Relaxed structures: In2Al3Sb5

In In2Al3Sb5, one In atom in 6 was replaced by Ga, Sn or Hg. All runs used one cell of 30 atoms, in which the atoms and the lattice relaxed.

In2Al3Sb5 (Cm), relaxed in r2SCAN:
{"group": "Cm", "cell": {"a": 7.738, "b": 22.377, "c": 4.467, "beta": 125.23}, "sites": [["Al", "2a", 0.498, 0.5, 0.9981], ["Al", "4b", 0.4995, 0.0952, 0.9996], ["In", "4b", 0.0003, 0.1973, 0.0004], ["Sb", "2a", 0.2395, 0, 0.7396], ["Sb", "4b", 0.2381, 0.4054, 0.7381], ["Sb", "4b", 0.2683, 0.1949, 0.7682]]}

In2Al3Sb5 (Cm), relaxed in PBEsol:
{"group": "Cm", "cell": {"a": 7.706, "b": 22.267, "c": 4.449, "beta": 125.23}, "sites": [["Al", "2a", 0.0016, 0, 0.0016], ["Al", "4b", 0.0002, 0.4048, 0.0002], ["In", "4b", 0.4997, 0.3026, 0.9997], ["Sb", "2a", 0.2606, 0.5, 0.2606], ["Sb", "4b", 0.2322, 0.305, 0.2323], ["Sb", "4b", 0.2618, 0.0948, 0.2618]]}

Ga substituting for In in In2Al3Sb5 (Cm), 1 in 6, relaxed in r2SCAN:
30
Lattice="-4.4505 -0.0004 -6.2951 -8.8976 0.0004 6.2926 2.2252 11.1351 3.1482" pbc="T T T"
Sb -4.441 2.118 -4.666
Al -6.667 2.127 -3.156
Al -2.23 2.124 -3.141
Al -2.23 11.124 -3.131
Sb -6.671 4.337 -1.683
Sb -2.241 4.343 -1.67
Sb -11.136 0.013 -1.524
Sb -6.673 0.006 -1.511
Sb -2.239 9.013 -1.481
In -8.905 4.423 -0.003
In -4.465 4.416 0.032
Al -4.466 8.998 0.031
Sb -8.799 6.798 1.54
Sb -4.547 6.799 1.546
Sb -0.001 6.79 1.466
Sb -8.91 2.102 1.635
Sb -4.447 2.102 1.645
Sb 0.01 11.117 1.621
Al -6.677 2.169 3.145
In -11.104 6.736 3.143
Ga -6.672 6.747 3.134
In -2.244 6.737 3.15
Al -2.217 11.128 3.149
Al -6.677 11.1 3.156
Sb -6.659 4.464 4.537
Sb -6.662 8.913 4.731
Sb -2.222 9.027 4.799
In -8.875 4.411 6.259
Al -8.882 8.987 6.269
Al -4.447 8.991 6.298

Ga substituting for In in In2Al3Sb5 (Cm), 1 in 6, relaxed in PBEsol:
30
Lattice="-4.4337 -0.0004 -6.2702 -8.8626 0.0004 6.2667 2.2169 11.0838 3.1358" pbc="T T T"
Sb -4.423 2.112 -4.649
Al -6.641 2.118 -3.147
Al -2.222 2.116 -3.128
Al -2.221 11.072 -3.119
Sb -6.645 4.32 -1.674
Sb -2.234 4.328 -1.661
Sb -11.093 0.013 -1.517
Sb -6.648 0.008 -1.504
Sb -2.231 8.968 -1.476
In -8.87 4.403 -0.003
In -4.448 4.396 0.033
Al -4.449 8.957 0.03
Sb -8.765 6.764 1.534
Sb -4.529 6.765 1.542
Sb -0.001 6.756 1.461
Sb -8.875 2.095 1.627
Sb -4.43 2.093 1.638
Sb 0.011 11.065 1.615
Al -6.651 2.158 3.132
In -11.06 6.705 3.128
Ga -6.646 6.713 3.122
In -2.234 6.707 3.137
Al -6.651 11.048 3.142
Al -2.207 11.076 3.133
Sb -6.631 4.444 4.522
Sb -6.635 8.869 4.71
Sb -2.213 8.984 4.779
In -8.84 4.392 6.232
Al -8.846 8.947 6.241
Al -4.431 8.95 6.271

Sn substituting for In in In2Al3Sb5 (Cm), 1 in 6, relaxed in r2SCAN:
30
Lattice="-4.4778 0.001 -6.3469 -8.9261 0.0012 6.3259 2.2371 11.257 3.1729" pbc="T T T"
Al -4.481 0.002 -6.331
Sb -4.474 2.129 -4.689
Al -6.708 2.142 -3.181
Al -2.242 2.144 -3.169
In -2.245 6.817 -3.17
Sb -6.702 4.387 -1.727
Sb -2.228 4.388 -1.711
Sb -6.7 0.004 -1.534
Sb -2.238 0.008 -1.52
Sb -2.233 9.128 -1.515
Al -8.934 0.028 -0.014
Al -4.47 0.008 0.006
In -8.919 4.416 -0.009
In -4.473 4.43 -0.018
In -0.002 4.437 0.003
Al -4.475 9.123 -0.007
Al -0.007 9.128 0.016
Sb -8.968 6.869 1.404
Sb -4.465 6.868 1.445
Sb 0.007 6.872 1.456
Sb -8.933 11.253 1.646
Sb -8.931 2.12 1.654
Sb -4.465 2.13 1.651
Al -6.7 2.104 3.155
Sn -6.73 6.821 3.196
In -2.231 6.816 3.164
Sb -6.684 4.311 4.647
Sb -2.225 9.131 4.814
Sb -6.686 9.224 4.863
Al -4.442 9.134 6.341

Sn substituting for In in In2Al3Sb5 (Cm), 1 in 6, relaxed in PBEsol:
30
Lattice="-4.4743 0.0028 -6.3337 -8.8886 0.0001 6.2913 2.2347 11.1887 3.1636" pbc="T T T"
Al -4.482 0.004 -6.32
Sb -4.465 2.123 -4.684
Al -6.692 2.13 -3.185
Al -2.244 2.13 -3.164
In -2.25 6.774 -3.161
Sb -6.681 4.362 -1.728
Sb -2.225 4.364 -1.704
Sb -11.141 0.009 -1.541
Sb -6.676 0.007 -1.539
Sb -2.231 0.007 -1.519
Sb -2.228 9.072 -1.516
Al -8.908 0.019 -0.04
Al -4.456 0.008 -0.004
In -8.892 4.385 -0.023
In -4.465 4.405 -0.023
In -0.008 4.414 0.001
Al -4.463 9.071 -0.016
Al -0.012 9.067 0.012
Sb -8.939 6.826 1.391
Sb -4.441 6.826 1.44
Sb 0.008 6.827 1.456
Sb -8.902 2.099 1.632
Sb -4.444 2.12 1.637
Al -6.675 2.101 3.123
Sn -6.706 6.78 3.164
In -2.221 6.773 3.157
Sb -6.652 4.302 4.624
Sb -2.206 9.075 4.794
Sb -6.655 9.151 4.829
Al -4.417 9.082 6.308

Hg substituting for In in In2Al3Sb5 (Cm), 1 in 6, relaxed in r2SCAN:
30
Lattice="-4.4654 0.0004 -6.3349 -8.8794 -0.0001 6.2986 2.2325 11.1914 3.1669" pbc="T T T"
Sb -4.459 2.117 -4.681
Al -6.691 2.134 -3.174
Al -2.234 2.13 -3.164
Al -2.233 11.188 -3.156
Sb -6.678 4.364 -1.712
Sb -2.215 4.368 -1.708
Sb -2.219 9.061 -1.52
In -8.931 4.434 -0.017
In -4.452 4.443 0.001
Al -4.454 9.043 -0.009
Sb -8.839 6.83 1.436
Sb -4.477 6.834 1.466
Sb 0.013 6.823 1.453
Sb -8.881 2.131 1.632
Sb -4.447 2.125 1.638
Sb -8.881 11.177 1.626
Sb -4.446 11.187 1.63
Sb 0.005 11.19 1.649
In -11.085 6.771 3.109
In -2.24 6.769 3.145
Al -6.672 2.129 3.17
Hg -6.685 6.79 3.194
Al -6.671 11.19 3.173
Al -2.226 11.188 3.169
Sb -6.643 4.381 4.57
Sb -6.653 9.067 4.783
Sb -2.215 9.066 4.807
In -8.854 4.411 6.287
Al -4.46 9.046 6.312
Al -8.868 9.061 6.293

Hg substituting for In in In2Al3Sb5 (Cm), 1 in 6, relaxed in PBEsol:
30
Lattice="-4.448 0.0006 -6.3123 -8.8371 -0.0003 6.2708 2.2238 11.1325 3.1553" pbc="T T T"
Sb -4.441 2.108 -4.664
Al -6.666 2.123 -3.165
Al -2.225 2.118 -3.153
Al -2.225 11.128 -3.146
Sb -6.65 4.345 -1.704
Sb -2.202 4.349 -1.7
Sb -2.208 9.009 -1.516
Al -8.865 -0.001 0.003
In -8.895 4.412 -0.021
In -4.43 4.422 -0.002
Al -4.434 8.994 -0.013
Sb -8.791 6.792 1.432
Sb -4.461 6.794 1.465
Sb 0.014 6.784 1.45
Sb -8.839 2.125 1.621
Sb -4.428 2.118 1.628
Sb -8.84 11.118 1.617
Sb -4.427 11.127 1.622
Sb 0.005 11.131 1.645
In -11.032 6.734 3.09
In -2.228 6.732 3.131
Al -6.642 2.119 3.156
Hg -6.65 6.754 3.172
Al -2.218 11.129 3.156
Sb -6.612 4.371 4.547
Sb -6.622 9.009 4.755
Sb -2.204 9.014 4.788
In -8.809 4.387 6.26
Al -8.826 9.014 6.264
Al -4.442 8.999 6.284
